Relaxed structures: In2Al2PSb3

In In2Al2PSb3, one Sb atom in 12 (site 2 of 3) was replaced by Ge, Sn or Bi. All runs used one cell of 32 atoms, in which the atoms and the lattice relaxed.

In2Al2PSb3 (P1), relaxed in r2SCAN:
32
Lattice="-5.9682 -2.1935 -7.4691 -7.2723 6.5756 -0.0162 8.5783 2.1923 -7.4349" pbc="T T T"
Sb -4.069 4.382 -13.564
In -1.319 4.383 -12.921
P -0.772 2.191 -11.571
In -5.511 4.383 -11.166
In 1.762 2.192 -11.15
Sb -4.557 2.191 -9.739
Sb 2.716 4.383 -9.721
Sb -4.557 6.575 -9.738
Al -1.891 2.191 -9.457
Al -9.164 4.382 -9.474
Al -1.89 6.575 -9.457
Sb -1.269 -0.001 -8.015
Sb -8.542 2.19 -8.031
Sb 6.004 2.192 -7.997
Sb -1.269 4.383 -8.014
Al -5.93 2.191 -7.494
Al 1.344 4.384 -7.477
Al -5.929 6.575 -7.494
Sb -5.374 -0.002 -6.112
Sb 1.899 2.191 -6.095
Sb -5.374 4.382 -6.112
In -2.624 0 -5.469
In 4.649 2.193 -5.452
In -2.624 4.384 -5.469
P -2.077 2.191 -4.118
P -9.35 4.383 -4.135
P -2.076 6.576 -4.118
In 0.457 2.193 -3.698
In -6.816 4.384 -3.714
Sb -5.862 6.575 -2.286
Al -3.196 2.192 -2.005
Al -7.234 6.575 -0.042

In2Al2PSb3 (P1), relaxed in PBEsol:
32
Lattice="-5.941 -2.185 -7.4317 -7.2408 6.5473 -0.014 8.5437 2.1834 -7.4012" pbc="T T T"
Sb -4.047 4.362 -13.489
In -1.31 4.365 -12.858
P -0.764 2.181 -11.525
In 1.752 2.183 -11.093
In -5.49 4.364 -11.108
Sb -4.533 2.181 -9.693
Sb 2.709 4.365 -9.678
Sb -4.532 6.546 -9.693
Al -1.877 2.181 -9.414
Al -9.119 4.363 -9.428
Al -1.876 6.547 -9.413
Sb -1.265 -0.002 -7.973
Sb -8.507 2.18 -7.987
Sb 5.977 2.182 -7.958
Sb -1.265 4.364 -7.972
Al -5.901 2.18 -7.455
Al -13.142 4.362 -7.469
Al -5.9 6.546 -7.454
Al 1.342 4.365 -7.439
Sb -5.349 -0.003 -6.074
Sb 1.893 2.181 -6.058
Sb -5.348 4.363 -6.073
In -2.612 0 -5.442
In 4.631 2.184 -5.427
In -2.611 4.365 -5.441
P -2.065 2.182 -4.109
P -9.307 4.364 -4.123
P -2.064 6.548 -4.108
In 0.45 2.183 -3.677
In -6.791 4.365 -3.691
Sb -5.834 6.547 -2.276
Al -3.178 2.182 -1.997

In2Al2PSb3 (P1), relaxed in HISS+SOC:
32
Lattice="-5.9288 -2.1766 -7.4205 -7.225 6.5327 -0.0178 8.5198 2.177 -7.3856" pbc="T T T"
Sb -4.037 4.355 -13.467
In -1.309 4.356 -12.838
P -0.763 2.179 -11.504
In 1.748 2.177 -11.078
In -5.476 4.355 -11.095
Sb -4.536 2.178 -9.68
Sb 2.688 4.355 -9.662
Sb -4.537 6.533 -9.68
Al -1.883 2.178 -9.398
Al -9.108 4.356 -9.416
Al -1.884 6.533 -9.398
Sb -1.264 0 -7.959
Sb -8.489 2.178 -7.976
Sb -1.265 4.355 -7.959
Sb 5.96 2.177 -7.941
Al -13.116 4.355 -7.458
Al -5.891 2.177 -7.441
Al 1.333 4.354 -7.423
Al -5.892 6.532 -7.441
Sb -5.332 0 -6.064
Sb -5.333 4.355 -6.064
Sb 1.892 2.177 -6.047
In -2.604 0.001 -5.435
In 4.62 2.178 -5.417
In -2.605 4.356 -5.435
P -2.059 2.178 -4.101
P -9.283 4.356 -4.118
P -2.059 6.533 -4.101
In 0.453 2.177 -3.675
In -6.772 4.355 -3.692
Sb -5.832 6.533 -2.277
Al -3.179 2.178 -1.995

Ge substituting for Sb (site 2 of 3) in In2Al2PSb3 (P1), 1 in 12, relaxed in r2SCAN:
32
Lattice="-5.98 -2.1675 -7.4629 -7.2749 6.4973 -0.0255 8.5684 2.1626 -7.4062" pbc="T T T"
Sb -4.087 4.326 -13.496
In -1.331 4.32 -12.894
P -0.758 2.154 -11.534
In -5.508 4.514 -11.074
In 1.767 1.98 -11.045
Sb -4.571 2.202 -9.73
Sb 2.703 4.287 -9.702
Ge -4.527 6.492 -9.659
Al -9.176 4.339 -9.481
Al -2.052 6.495 -9.472
Al -1.909 2.162 -9.444
Sb -1.254 -0.003 -7.997
Sb 5.984 2.136 -7.974
Sb -8.553 2.165 -8.024
Sb -1.294 4.348 -8.009
Al -5.884 6.498 -7.623
Al -5.946 2.165 -7.484
Al 1.31 4.343 -7.465
Sb -5.391 -0.013 -6.07
Sb 1.893 2.148 -6.101
Sb -5.373 4.354 -6.113
In -2.632 -0.013 -5.48
In -2.621 4.341 -5.467
In 4.635 2.173 -5.437
P -2.089 2.161 -4.114
P -9.378 4.326 -4.125
P -2.053 6.508 -4.106
In 0.436 2.183 -3.723
In -6.853 4.313 -3.744
Sb -5.862 6.493 -2.289
Al -3.203 2.155 -2.001
Al -7.25 6.49 -0.054

Ge substituting for Sb (site 2 of 3) in In2Al2PSb3 (P1), 1 in 12, relaxed in PBEsol:
32
Lattice="-5.9573 -2.1565 -7.4253 -7.2488 6.4657 -0.0246 8.539 2.1525 -7.3716" pbc="T T T"
Sb -4.07 4.305 -13.416
In -1.324 4.301 -12.832
P -0.753 2.145 -11.488
In 1.752 1.969 -10.986
In -5.498 4.496 -11.015
Sb -4.553 2.196 -9.689
Sb 2.698 4.263 -9.661
Ge -4.504 6.461 -9.615
Al -1.9 2.152 -9.402
Al -9.14 4.319 -9.437
Al -2.035 6.464 -9.431
Sb -1.252 -0.002 -7.953
Sb -8.522 2.155 -7.98
Sb -1.288 4.328 -7.968
Sb 5.965 2.123 -7.932
Al -5.863 6.467 -7.586
Al -5.92 2.155 -7.446
Al 1.31 4.323 -7.429
Sb 1.886 2.135 -6.064
Sb -5.352 4.337 -6.075
Sb -5.372 -0.01 -6.027
In -2.624 -0.012 -5.452
In 4.617 2.163 -5.413
In -2.611 4.32 -5.443
P -2.08 2.151 -4.103
P -9.338 4.305 -4.113
P -2.044 6.475 -4.098
In 0.429 2.173 -3.701
In -6.829 4.292 -3.719
Sb -5.838 6.463 -2.279
Al -3.189 2.144 -1.992
Al -7.221 6.458 -0.049

Sn substituting for Sb (site 2 of 3) in In2Al2PSb3 (P1), 1 in 12, relaxed in r2SCAN:
32
Lattice="-6.019 -2.1744 -7.4974 -7.3226 6.5209 -0.0263 8.6208 2.1669 -7.437" pbc="T T T"
Sb -4.115 4.337 -13.595
In -1.361 4.351 -12.958
P -0.821 2.171 -11.606
In 1.704 2.063 -11.179
In -5.603 4.453 -11.216
Sb -4.608 2.229 -9.768
Sb 2.727 4.276 -9.743
Sn -4.538 6.514 -9.691
Al -1.932 2.177 -9.486
Al -9.247 4.348 -9.521
Al -1.903 6.515 -9.497
Sb -8.62 2.169 -8.063
Sb -1.312 -0.002 -8.024
Sb 6.059 2.162 -7.993
Sb -1.261 4.341 -8.031
Al 1.307 0.003 -7.506
Al -6.001 2.179 -7.532
Al 1.345 4.329 -7.497
Al -13.293 4.358 -7.548
Sb -5.414 0.009 -6.113
Sb 1.898 2.164 -6.082
Sb -5.412 4.343 -6.13
In -2.656 -0.003 -5.481
In 4.655 2.165 -5.472
In -2.65 4.341 -5.508
P -9.379 4.344 -4.163
P -2.093 2.175 -4.124
P -2.113 6.511 -4.14
In 0.439 2.2 -3.702
In -6.855 4.319 -3.745
Sb -5.9 6.518 -2.299
Al -3.221 2.158 -2.014

Sn substituting for Sb (site 2 of 3) in In2Al2PSb3 (P1), 1 in 12, relaxed in PBEsol:
32
Lattice="-5.9957 -2.1631 -7.4589 -7.2955 6.488 -0.0255 8.59 2.1565 -7.4011" pbc="T T T"
Sb -4.097 4.315 -13.515
In -1.355 4.331 -12.894
P -0.818 2.159 -11.559
In -5.591 4.44 -11.156
In 1.688 2.043 -11.119
Sb -4.589 2.229 -9.724
Sb 2.72 4.246 -9.702
Sn -4.51 6.483 -9.64
Al -9.21 4.327 -9.476
Al -1.884 6.483 -9.454
Al -1.924 2.167 -9.442
Sb -1.313 -0.001 -7.98
Sb -8.591 2.158 -8.019
Sb -1.254 4.32 -7.988
Sb 6.039 2.151 -7.95
Al 1.298 0.004 -7.471
Al -5.978 2.167 -7.495
Al -13.238 4.339 -7.505
Al 1.347 4.307 -7.46
Sb -5.392 0.012 -6.068
Sb -5.39 4.322 -6.093
Sb 1.89 2.15 -6.043
In -2.645 -0.002 -5.451
In -2.64 4.319 -5.484
In 4.636 2.154 -5.448
P -9.337 4.322 -4.151
P -2.082 2.166 -4.113
P -2.104 6.478 -4.13
In 0.433 2.194 -3.677
In -6.83 4.294 -3.721
Sb -5.876 6.486 -2.29
Al -3.208 2.146 -2.006

Bi substituting for Sb (site 2 of 3) in In2Al2PSb3 (P1), 1 in 12, relaxed in r2SCAN:
32
Lattice="-5.9825 -2.1972 -7.4813 -7.2894 6.5852 -0.016 8.5986 2.1954 -7.4467" pbc="T T T"
Sb -4.082 4.385 -13.598
In -1.331 4.394 -12.944
P -0.791 2.199 -11.598
In 1.744 2.223 -11.193
In -5.542 4.362 -11.211
Sb -4.569 2.194 -9.754
Sb 2.726 4.388 -9.736
Bi -4.553 6.585 -9.746
Al -1.899 2.196 -9.476
Al -9.189 4.386 -9.49
Al -1.828 6.585 -9.466
Sb -1.287 -0.001 -8.025
Sb -8.566 2.192 -8.045
Sb 6.03 2.204 -8.005
Sb -1.257 4.38 -8.022
Al -5.949 2.195 -7.514
Al -13.228 4.395 -7.52
Al 1.356 4.38 -7.49
Al -5.975 6.584 -7.463
Sb -5.386 0.007 -6.127
Sb 1.902 2.196 -6.089
Sb -5.389 4.379 -6.117
In -2.635 0.004 -5.473
In 4.658 2.191 -5.462
In -2.635 4.386 -5.483
P -2.08 2.196 -4.124
P -9.352 4.39 -4.15
P -2.096 6.577 -4.13
In 0.457 2.197 -3.692
In -6.819 4.389 -3.716
Sb -5.874 6.586 -2.286
Al -3.204 2.195 -2.012

Bi substituting for Sb (site 2 of 3) in In2Al2PSb3 (P1), 1 in 12, relaxed in PBEsol:
32
Lattice="-5.9554 -2.1883 -7.4428 -7.2589 6.5569 -0.0135 8.5656 2.1865 -7.4133" pbc="T T T"
Sb -4.06 4.366 -13.523
In -1.323 4.376 -12.882
P -0.783 2.189 -11.553
In -5.522 4.343 -11.151
In 1.733 2.213 -11.135
Sb -4.545 2.186 -9.707
Sb 2.719 4.367 -9.693
Bi -4.526 6.556 -9.697
Al -1.884 2.186 -9.433
Al -9.143 4.367 -9.444
Al -1.808 6.557 -9.422
Sb -1.285 -0.001 -7.984
Sb -8.533 2.182 -8.001
Sb 6.006 2.196 -7.965
Sb -1.252 4.361 -7.98
Al -5.922 2.185 -7.474
Al -13.168 4.377 -7.476
Al 1.356 4.36 -7.451
Al -5.948 6.556 -7.42
Sb -5.361 0.007 -6.086
Sb -5.364 4.358 -6.076
Sb 1.897 2.186 -6.049
In -2.623 4.367 -5.457
In -2.623 0.005 -5.445
In 4.641 2.182 -5.438
P -2.067 2.188 -4.114
P -9.309 4.371 -4.139
P -2.083 6.549 -4.121
In 0.45 2.188 -3.668
In -6.794 4.37 -3.691
Sb -5.848 6.557 -2.276
Al -3.187 2.186 -2.005

Bi substituting for Sb (site 2 of 3) in In2Al2PSb3 (P1), 1 in 12, relaxed in HISS+SOC:
32
Lattice="-5.9437 -2.181 -7.436 -7.2439 6.5439 -0.0167 8.5374 2.1742 -7.3958" pbc="T T T"
Sb -4.054 4.356 -13.504
In -1.326 4.361 -12.859
P -0.784 2.182 -11.528
In 1.729 2.201 -11.122
In -5.51 4.331 -11.143
Sb -4.552 2.178 -9.7
Sb 2.692 4.353 -9.68
Bi -4.536 6.538 -9.689
Al -1.894 2.18 -9.416
Al -9.137 4.359 -9.432
Al -1.831 6.538 -9.404
Sb -1.282 -0.002 -7.97
Sb -8.514 2.179 -7.992
Sb -1.256 4.35 -7.966
Sb 5.984 2.183 -7.947
Al -5.912 2.182 -7.464
Al -13.144 4.37 -7.472
Al 1.343 4.349 -7.437
Al -5.938 6.541 -7.415
Sb -5.345 0.008 -6.082
Sb -5.35 4.352 -6.072
Sb 1.894 2.179 -6.043
In -2.617 0.004 -5.437
In 4.628 2.173 -5.423
In -2.619 4.356 -5.446
P -2.064 2.181 -4.103
P -9.291 4.364 -4.13
P -2.08 6.533 -4.109
In 0.451 2.179 -3.674
In -6.779 4.361 -3.698
Sb -5.849 6.542 -2.28
Al -3.189 2.181 -1.999
